Relaxed structures: LiNbO3

Biaxial strain was applied to LiNbO3 in the (0001) plane. Positive strain is tensile. The atoms and the rest of the lattice relaxed, so that the only stress is the imposed one.

LiNbO3 (R-3), -0.5% biaxial strain in the (0001) plane, relaxed in r2SCAN:
{"group": "R-3", "cell": {"a": 5.183, "c": 14.24}, "sites": [["Li", "6c", 0, 0, 0.1436], ["Nb", "6c", 0, 0, 0.3563], ["O", "18f", 0.0167, 0.3771, 0.9222]]}

LiNbO3 (R-3), -0.5% biaxial strain in the (0001) plane, relaxed in PBEsol:
{"group": "R-3", "cell": {"a": 5.169, "c": 14.203}, "sites": [["Li", "6c", 0, 0, 0.1435], ["Nb", "6c", 0, 0, 0.3557], ["O", "18f", 0.0174, 0.3778, 0.9221]]}

LiNbO3 (R-3), +0.5% biaxial strain in the (0001) plane, relaxed in r2SCAN:
{"group": "R-3", "cell": {"a": 5.235, "c": 14.199}, "sites": [["Li", "6c", 0, 0, 0.1429], ["Nb", "6c", 0, 0, 0.3561], ["O", "18f", 0.0154, 0.6359, 0.9223]]}

LiNbO3 (R-3), +0.5% biaxial strain in the (0001) plane, relaxed in PBEsol:
{"group": "R-3", "cell": {"a": 5.221, "c": 14.158}, "sites": [["Li", "6c", 0, 0, 0.1429], ["Nb", "6c", 0, 0, 0.3554], ["O", "18f", 0.0162, 0.3802, 0.9221]]}

LiNbO3 (R-3), +1% biaxial strain in the (0001) plane, relaxed in r2SCAN:
{"group": "R-3", "cell": {"a": 5.261, "c": 14.18}, "sites": [["Li", "6c", 0, 0, 0.1426], ["Nb", "6c", 0, 0, 0.356], ["O", "18f", 0.0147, 0.3806, 0.9223]]}

LiNbO3 (R-3), +1% biaxial strain in the (0001) plane, relaxed in PBEsol:
{"group": "R-3", "cell": {"a": 5.247, "c": 14.137}, "sites": [["Li", "6c", 0, 0, 0.1427], ["Nb", "6c", 0, 0, 0.3553], ["O", "18f", 0.0156, 0.3815, 0.9222]]}

LiNbO3 (R-3), +1% biaxial strain in the (0001) plane, relaxed in r2SCAN+D3(BJ)-ATM:
{"group": "R-3", "cell": {"a": 5.247, "c": 14.076}, "sites": [["Li", "6c", 0, 0, 0.1425], ["Nb", "6c", 0, 0, 0.3562], ["O", "18f", 0.0153, 0.6357, 0.9219]]}

LiNbO3 (R-3), +1% biaxial strain in the (0001) plane, other dimensions held, relaxed in r2SCAN:
{"group": "R-3", "cell": {"a": 5.261, "c": 14.219}, "sites": [["Li", "6c", 0, 0, 0.1428], ["Nb", "6c", 0, 0, 0.3559], ["O", "18f", 0.0147, 0.3807, 0.9225]]}

LiNbO3 (R-3), +1% biaxial strain in the (0001) plane, other dimensions held, relaxed in PBEsol:
{"group": "R-3", "cell": {"a": 5.247, "c": 14.179}, "sites": [["Li", "6c", 0, 0, 0.1427], ["Nb", "6c", 0, 0, 0.3553], ["O", "18f", 0.0155, 0.3815, 0.9224]]}
